Relaxed structures: MgPb2TeO6

In MgPb2TeO6, every Pb atom was replaced by Sr or Sn. Each began in the structure of MgPb2TeO6, and the atoms and the lattice relaxed within its symmetry.

MgPb2TeO6 (Fm-3m), unstable to distortion according to a learned potential, relaxed in TPSS (VASP):
{"group": "Fm-3m", "cell": {"a": 7.984}, "sites": [["Mg", "4a", 0, 0, 0], ["O", "24e", 0, 0, 0.258], ["Pb", "8c", 0.25, 0.25, 0.25], ["Te", "4b", 0, 0, 0.5]]}

MgSr2TeO6 (Fm-3m), unstable to distortion according to a learned potential, relaxed in r2SCAN (our DFT code):
{"group": "Fm-3m", "cell": {"a": 7.922}, "sites": [["Mg", "4a", 0, 0, 0], ["O", "24e", 0, 0, 0.2585], ["Sr", "8c", 0.25, 0.25, 0.25], ["Te", "4b", 0, 0, 0.5]]}

MgSr2TeO6 (Fm-3m), unstable to distortion according to a learned potential, relaxed in PBEsol (our DFT code):
{"group": "Fm-3m", "cell": {"a": 7.913}, "sites": [["Mg", "4a", 0, 0, 0], ["O", "24e", 0, 0, 0.2575], ["Sr", "8c", 0.25, 0.25, 0.25], ["Te", "4b", 0, 0, 0.5]]}

MgSr2TeO6 (Fm-3m), unstable to distortion according to a learned potential, relaxed in TPSS (VASP):
{"group": "Fm-3m", "cell": {"a": 7.967}, "sites": [["Mg", "4a", 0, 0, 0], ["O", "24e", 0, 0, 0.2578], ["Sr", "8c", 0.25, 0.25, 0.25], ["Te", "4b", 0, 0, 0.5]]}

MgSn2TeO6 (Fm-3m), unstable to distortion according to a learned potential, relaxed in PBEsol (our DFT code):
{"group": "Fm-3m", "cell": {"a": 7.925}, "sites": [["Mg", "4a", 0, 0, 0], ["O", "24e", 0, 0, 0.2576], ["Sn", "8c", 0.25, 0.25, 0.25], ["Te", "4b", 0, 0, 0.5]]}

MgSn2TeO6 (Fm-3m), unstable to distortion according to a learned potential, relaxed in TPSS (VASP):
{"group": "Fm-3m", "cell": {"a": 7.948}, "sites": [["Mg", "4a", 0, 0, 0], ["O", "24e", 0, 0, 0.2574], ["Sn", "8c", 0.25, 0.25, 0.25], ["Te", "4b", 0, 0, 0.5]]}

MgSn2TeO6 (Fm-3m), held on the lattice of MgPb2TeO6, relaxed in r2SCAN (our DFT code):
{"group": "Fm-3m", "cell": {"a": 7.985}, "sites": [["Mg", "4a", 0, 0, 0], ["O", "24e", 0, 0, 0.2594], ["Sn", "8c", 0.25, 0.25, 0.25], ["Te", "4b", 0, 0, 0.5]]}

MgSn2TeO6 (Fm-3m), held on the lattice of MgPb2TeO6, relaxed in PBEsol (our DFT code):
{"group": "Fm-3m", "cell": {"a": 7.973}, "sites": [["Mg", "4a", 0, 0, 0], ["O", "24e", 0, 0, 0.2583], ["Sn", "8c", 0.25, 0.25, 0.25], ["Te", "4b", 0, 0, 0.5]]}

MgSn2TeO6 (Fm-3m), held on the lattice of MgPb2TeO6, relaxed in TPSS (VASP):
{"group": "Fm-3m", "cell": {"a": 7.984}, "sites": [["Mg", "4a", 0, 0, 0], ["O", "24e", 0, 0, 0.2579], ["Sn", "8c", 0.25, 0.25, 0.25], ["Te", "4b", 0, 0, 0.5]]}
